Relaxed structures: In4Al3P4Sb3

In In4Al3P4Sb3, every Sb atom was replaced by As or Bi. Each began in the structure of In4Al3P4Sb3, and the atoms and the lattice relaxed within its symmetry.

In4Al3P4As3 (R3m), relaxed in r2SCAN (VASP):
{"group": "R3m", "cell": {"a": 4.103, "c": 70.431}, "sites": [["Al", "3a", 0, 0, 0.0007], ["Al", "3a", 0, 0, 0.4264], ["Al", "3a", 0, 0, 0.5727], ["As", "3a", 0, 0, 0.104], ["As", "3a", 0, 0, 0.2503], ["As", "3a", 0, 0, 0.5381], ["In", "3a", 0, 0, 0.1415], ["In", "3a", 0, 0, 0.2878], ["In", "3a", 0, 0, 0.7135], ["In", "3a", 0, 0, 0.857], ["P", "3a", 0, 0, 0.3929], ["P", "3a", 0, 0, 0.6771], ["P", "3a", 0, 0, 0.8209], ["P", "3a", 0, 0, 0.9672]]}

In4Al3P4As3 (R3m), relaxed in PBEsol (VASP):
{"group": "R3m", "cell": {"a": 4.096, "c": 70.217}, "sites": [["Al", "3a", 0, 0, 0.0008], ["Al", "3a", 0, 0, 0.4264], ["Al", "3a", 0, 0, 0.5728], ["As", "3a", 0, 0, 0.104], ["As", "3a", 0, 0, 0.2504], ["As", "3a", 0, 0, 0.538], ["In", "3a", 0, 0, 0.1415], ["In", "3a", 0, 0, 0.2879], ["In", "3a", 0, 0, 0.7134], ["In", "3a", 0, 0, 0.8569], ["P", "3a", 0, 0, 0.3928], ["P", "3a", 0, 0, 0.6771], ["P", "3a", 0, 0, 0.8209], ["P", "3a", 0, 0, 0.9672]]}

In4Al3P4Bi3 (R3m), relaxed in PBEsol (VASP):
{"group": "R3m", "cell": {"a": 4.282, "c": 73.915}, "sites": [["Al", "3a", 0, 0, 0.003], ["Al", "3a", 0, 0, 0.4216], ["Al", "3a", 0, 0, 0.5742], ["Bi", "3a", 0, 0, 0.1022], ["Bi", "3a", 0, 0, 0.2547], ["Bi", "3a", 0, 0, 0.5373], ["In", "3a", 0, 0, 0.1412], ["In", "3a", 0, 0, 0.294], ["In", "3a", 0, 0, 0.7124], ["In", "3a", 0, 0, 0.8527], ["P", "3a", 0, 0, 0.3897], ["P", "3a", 0, 0, 0.6777], ["P", "3a", 0, 0, 0.8185], ["P", "3a", 0, 0, 0.971]]}

In4Al3P4As3 (R3m), held on the lattice of In4Al3P4Sb3, relaxed in r2SCAN (VASP):
{"group": "R3m", "cell": {"a": 4.25, "c": 73.037}, "sites": [["Al", "3a", 0, 0, 0.4275], ["Al", "3a", 0, 0, 0.5738], ["Al", "3a", 0, 0, 0.9995], ["As", "3a", 0, 0, 0.4622], ["As", "3a", 0, 0, 0.7497], ["As", "3a", 0, 0, 0.896], ["In", "3a", 0, 0, 0.1429], ["In", "3a", 0, 0, 0.2864], ["In", "3a", 0, 0, 0.7121], ["In", "3a", 0, 0, 0.8583], ["P", "3a", 0, 0, 0.0328], ["P", "3a", 0, 0, 0.179], ["P", "3a", 0, 0, 0.3228], ["P", "3a", 0, 0, 0.6071]]}

In4Al3P4As3 (R3m), held on the lattice of In4Al3P4Sb3, relaxed in PBEsol (VASP):
{"group": "R3m", "cell": {"a": 4.235, "c": 72.753}, "sites": [["Al", "3a", 0, 0, 0.4275], ["Al", "3a", 0, 0, 0.5738], ["Al", "3a", 0, 0, 0.9994], ["As", "3a", 0, 0, 0.4623], ["As", "3a", 0, 0, 0.7496], ["As", "3a", 0, 0, 0.8959], ["In", "3a", 0, 0, 0.143], ["In", "3a", 0, 0, 0.2864], ["In", "3a", 0, 0, 0.712], ["In", "3a", 0, 0, 0.8583], ["P", "3a", 0, 0, 0.0328], ["P", "3a", 0, 0, 0.1791], ["P", "3a", 0, 0, 0.3227], ["P", "3a", 0, 0, 0.6072]]}
